Relaxed structures: CrPbO4

Biaxial strain was applied to CrPbO4 in the (001) plane. Positive strain is tensile. Indices refer to the conventional cell of the ordered crystal (Cmmm). On the tetragonal axes of the simpler crystal in which Cr and Pb aren't told apart, (001) is of the type {001}. The atoms and the rest of the lattice relaxed, so that the only stress is the imposed one.

CrPbO4 (Cmmm), -1% biaxial strain in the (001) plane, spin-polarized, relaxed in PBEsol (VASP):
{"group": "Cmmm", "cell": {"a": 6.609, "b": 6.654, "c": 3.159}, "sites": [["Cr", "2b", 0, 0.5, 0], ["O", "4g", 0.2173, 0, 0], ["O", "4j", 0, 0.328, 0.5], ["Pb", "2d", 0, 0, 0.5]]}

CrPbO4 (Cmmm), -0.5% biaxial strain in the (001) plane, spin-polarized, relaxed in PBEsol (VASP):
{"group": "Cmmm", "cell": {"a": 6.642, "b": 6.688, "c": 3.146}, "sites": [["Cr", "2b", 0, 0.5, 0], ["O", "4g", 0.2174, 0, 0], ["O", "4j", 0, 0.3282, 0.5], ["Pb", "2d", 0, 0, 0.5]]}

CrPbO4 (Cmmm), +0.5% biaxial strain in the (001) plane, spin-polarized, relaxed in PBEsol (VASP):
{"group": "Cmmm", "cell": {"a": 6.709, "b": 6.755, "c": 3.123}, "sites": [["Cr", "2b", 0, 0.5, 0], ["O", "4g", 0.2175, 0, 0], ["O", "4j", 0, 0.3288, 0.5], ["Pb", "2d", 0, 0, 0.5]]}

CrPbO4 (Cmmm), +1% biaxial strain in the (001) plane, spin-polarized, relaxed in PBEsol (VASP):
{"group": "Cmmm", "cell": {"a": 6.742, "b": 6.789, "c": 3.111}, "sites": [["Cr", "2b", 0, 0.5, 0], ["O", "4g", 0.2176, 0, 0], ["O", "4j", 0, 0.3291, 0.5], ["Pb", "2d", 0, 0, 0.5]]}

CrPbO4 (Cmmm), +1% biaxial strain in the (001) plane, other dimensions held, spin-polarized, relaxed in PBEsol (VASP):
{"group": "Cmmm", "cell": {"a": 6.742, "b": 6.789, "c": 3.134}, "sites": [["Cr", "2b", 0, 0.5, 0], ["O", "4g", 0.2174, 0, 0], ["O", "4j", 0, 0.3294, 0.5], ["Pb", "2d", 0, 0, 0.5]]}
